Computed properties of NiRu2Cu2Al5 (Cm)

NiRu2Cu2Al5 was built from CoAg2Cu2Al5 (Cm; itself made from AlCu by substitution) by replacing Co by Ni, then replacing Ag by Ru.

How was it computed?
We optimised the atoms and lattice with plane-wave r2SCAN in our DFT code, keeping the symmetry. For comparison we relaxed it with the hybrid HSE06 (our DFT code) and the machine-learned potential PET-OMat-S.

Computing times, on virtual CPUs of a shared AMD EPYC server
Method | k-points | One run
r2SCAN (our DFT code) | 8×8×8 | 3.5 min on 1 CPU
r2SCAN (VASP) | 8×8×8 | not given
MS-PBEl (VASP) | 8×8×8 | not given
revTPSS (VASP) | 8×8×8 | not given
HSE06 (our DFT code) | 8×8×8 | 1.8 min on 12 CPUs
PET-OMat-S | n/a | under 1 s on 1 CPU
PBEsol+DMFT (w2dynamics) | 10×10×10 | not given
One run is the wall time to compute the 10-atom cell from scratch, at fixed geometry with those k-points, plus any analysis of its bands, orbitals and charges, which differs between methods. DMFT's k-points and times are for primitive cells, which can have fewer atoms, and one run covers its bands and all the iterations of its loop.

The properties listed below are for a state with no moment on Ni. HSE06 tends to make a metal's bands too wide and its moments too large, so a GGA is often nearer to measurement. The density of states is a broadened average over interpolated bands, and can be 20% or more from the value at the Fermi level itself.

Where are the atoms?
The crystal is monoclinic, Cm (No. 8), with a = 11.818 Å, b = 4.007 Å, c = 6.987 Å, β = 122.0°. Its sites are Al 2a (0.5055, 0, 0.506), 2a (0.1563, 0, 0.851), 2a (0.8583, 0, 0.156), 2a (0.3667, 0, 0.759), 2a (0.6143, 0, 0.224); Ni 2a (0.7457, 0, 0.748); Cu 2a (0.2609, 0, 0.277), 2a (0.8822, 0, 0.540); Ru 2a (0.0005, 0, 0.985), 2a (0.1097, 0, 0.453).

What does the calculation predict?
Property | Method and value
Formation energy (eV/atom) | r2SCAN gives −0.370, HSE06 gives −0.415, PET-OMat-S gives −0.346
Volume per atom (Å³) | r2SCAN gives 14.03, HSE06 gives 14.09, PET-OMat-S gives 14.32
Bulk modulus (GPa) | PET-OMat-S gives 136
Density of states within 0.4 eV of E_F (states/eV per atom) | r2SCAN gives 0.45, HSE06 gives 0.30

It has no band gap in r2SCAN. It has none in HSE06 either. Dynamical mean-field theory (PBEsol+DMFT in w2dynamics; U = 8.5 eV and J = 0.93 eV on Ni d; U = 4.7 eV and J = 0.62 eV on Ru d) describes the paramagnet at 600 K. Such results depend on U and J. The paramagnet is a Fermi liquid. It has a mass enhancement of 1.1 and no large unscreened d moment.

What is known of its stability?
At 0 K, PET-OMat-S finds no imaginary vibration in a supercell of 80 atoms.